Al2NP (Pmn21)

This crystal was derived from In2NP (Pmn21; itself made from InN by substitution) by replacing In by Al.

The geometry is from PBEsol (VASP, 520 eV cutoff) under symmetry constraints. Single-point runs followed with the hybrid HSE03 (VASP). Values from the machine-learned potential PET-OMat-S and r2SCAN (VASP) follow a separate relaxation.

Computing times, on virtual CPUs of a shared server
Method | k-points | One run
PBEsol (VASP) | 8×4×5 | 61 s on 1 CPU
r2SCAN (VASP) | 8×4×5 | 2.1 min on 2 CPUs
HSE03 (VASP) | 4×3×3 | 6.8 min on 1 CPU
PET-OMat-S | n/a | under 1 s on 1 CPU
One run is the wall time to compute the 8-atom cell from scratch, at fixed geometry with those k-points, plus any analysis of its bands, orbitals and charges, which differs between methods.

The formation energy's elemental references include orthorhombic P.

The crystal is orthorhombic (Pmn21). Its primitive cell in extended XYZ format, in Å:
8
Lattice="3.4193 0 0 0 6.1969 0 0 0 5.5002" pbc="T T T"
N 1.71 3.52 2.148
N 0 2.677 4.898
P 0 0.66 2.074
P 1.71 5.537 4.824
Al 1.71 3.362 0.202
Al 0 2.835 2.952
Al 0 0.795 5.256
Al 1.71 5.402 2.506

At 0 K, PBEsol finds no imaginary vibration at the zone centre.

Property | PBEsol | HSE03 | PET-OMat-S | r2SCAN
Band gap (eV) | 0.14 | 0.80 | n/a | 0.69
Formation energy (eV/atom) | −0.791 | n/a | −0.782 | −0.919
Volume per atom (Å³) | 14.57 | n/a | 14.90 | 14.62
Bulk modulus (GPa) | 119 | n/a | 110 | n/a
Shear modulus (GPa) | 52 | n/a | 62 | n/a
Highest TO phonon at Γ (cm⁻¹) | 621 | n/a | 613 | n/a

The PBEsol gap is so narrow that the bands may be crossed or inverted.